Computed properties of RbBH8O7 (P-1)

RbBH8O7 was built from NaBH8O7 (P-1) by replacing Na by Rb.

PBE+D3(BJ): plane-wave DFT (VASP), gave the structure
HSE06@PBE: hybrid DFT (GPAW), at the PBE+D3(BJ) geometry
MACE-MPA-0+D3(BJ): machine-learned potential, relaxed for itself

Computing times, on virtual CPUs of a shared server
Method | k-points | One run
PBE+D3(BJ) (VASP) | 4×4×3 | not given
r2SCAN+D3(BJ) (VASP) | 4×4×3 | not given
HSE06@PBE (GPAW) | 2×2×2 | 2.7 min on 8 CPUs
MACE-MPA-0+D3(BJ) | n/a | 1.5 s on 1 CPU
One run is the wall time to compute the 34-atom cell from scratch, at fixed geometry with those k-points, plus any analysis of its bands, orbitals and charges, which differs between methods.

An atom moved by 1.1 Å as the cell relaxed, so its bonds may not be those that it was built with. The cell's proportions changed by 29% as it relaxed.

Property | PBE+D3(BJ) | HSE06@PBE | MACE-MPA-0+D3(BJ)
Band gap (eV) | 3.88 | 6.18 | n/a
Formation energy (eV/atom) | −1.277 | n/a | −1.426
Volume per atom (Å³) | 9.89 | n/a | 10.24
Bulk modulus (GPa) | n/a | n/a | 21

In PBE+D3(BJ) the gap is direct; the valence edge is mainly O p; the conduction edge is mainly O p.

At 0 K, MACE-MPA-0+D3(BJ) finds a vibration that is very soft or unstable.

Triclinic, P-1 (No. 2), with a = 6.829 Å, b = 7.393 Å, c = 7.851 Å, α = 75.5°, β = 72.4°, γ = 64.0°
H 2i (0.251, 0.798, 0.373), 2i (0.023, 0.785, 0.387), 2i (0.218, 0.557, 0.725), 2i (0.757, 0.234, 0.321), 2i (0.375, 0.128, 0.158), 2i (0.115, 0.262, 0.154), 2i (0.345, 0.150, 0.882), 2i (0.272, 0.465, 0.479)
B 2i (0.391, 0.165, 0.605)
O 2i (0.184, 0.732, 0.324), 2i (0.825, 0.318, 0.222), 2i (0.270, 0.237, 0.085), 2i (0.388, 0.061, 0.788), 2i (0.291, 0.383, 0.597), 2i (0.632, 0.109, 0.497), 2i (0.264, 0.114, 0.511)
Rb 1a (0, 0, 0), 1e (1/2, 1/2, 0)